Relaxed structures: TiPtSe4

One point defect at a time was put into TiPtSe4: Ti vacancy; Se vacancy (next to 3 Pt); Pt vacancy. The perfect cell has 24 atoms. Its lattice was held, and the atoms relaxed.

A neutral Ti vacancy in TiPtSe4 (P-3m1), 24-atom cell, relaxed in PBE+D3(BJ) (GPAW):
{"group": "P-3m1", "cell": {"a": 7.272, "c": 10.813}, "sites": [["Pt", "1a", 0, 0, 0], ["Pt", "3e", 0, 0.5, 0], ["Se", "2d", "1/3", "2/3", 0.3606], ["Se", "2d", "1/3", "2/3", 0.8681], ["Se", "6i", 0.1668, 0.3336, 0.1256], ["Se", "6i", 0.1685, 0.3369, 0.6311], ["Ti", "3f", 0, 0.5, 0.5]]}

A neutral Se vacancy (next to 3 Pt) in TiPtSe4 (P-3m1), 24-atom cell, relaxed in PBE+D3(BJ) (GPAW):
{"group": "P3m1", "cell": {"a": 7.272, "c": 10.813}, "sites": [["Pt", "1b", "1/3", "2/3", 0.9987], ["Pt", "3d", 0.3311, 0.1656, 0.9969], ["Se", "1a", 0, 0, 0.6382], ["Se", "1c", "2/3", "1/3", 0.3622], ["Se", "1c", "2/3", "1/3", 0.8758], ["Se", "3d", 0.1653, 0.3305, 0.876], ["Se", "3d", 0.168, 0.336, 0.3632], ["Se", "3d", 0.5003, 0.0005, 0.124], ["Se", "3d", 0.5018, 0.0036, 0.6397], ["Ti", "1b", "1/3", "2/3", 0.5043], ["Ti", "3d", 0.3313, 0.1656, 0.4988]]}

A neutral Pt vacancy in TiPtSe4 (P-3m1), 24-atom cell, relaxed in PBE+D3(BJ) (GPAW):
{"group": "C2/m", "cell": {"a": 12.595, "b": 7.272, "c": 10.813, "beta": 90.0}, "sites": [["Pt", "2b", 0, 0.5, 0], ["Pt", "4e", 0.25, 0.25, 0], ["Se", "4i", 0.1658, 0, 0.6397], ["Se", "4i", 0.1663, 0.5, 0.1267], ["Se", "4i", 0.1682, 0.5, 0.6382], ["Se", "4i", 0.2, 0, 0.1449], ["Se", "8j", 0.066, 0.2078, 0.9075], ["Se", "8j", 0.0833, 0.2502, 0.3628], ["Ti", "2c", 0, 0, 0.5], ["Ti", "2d", 0, 0.5, 0.5], ["Ti", "4f", 0.25, 0.25, 0.5]]}
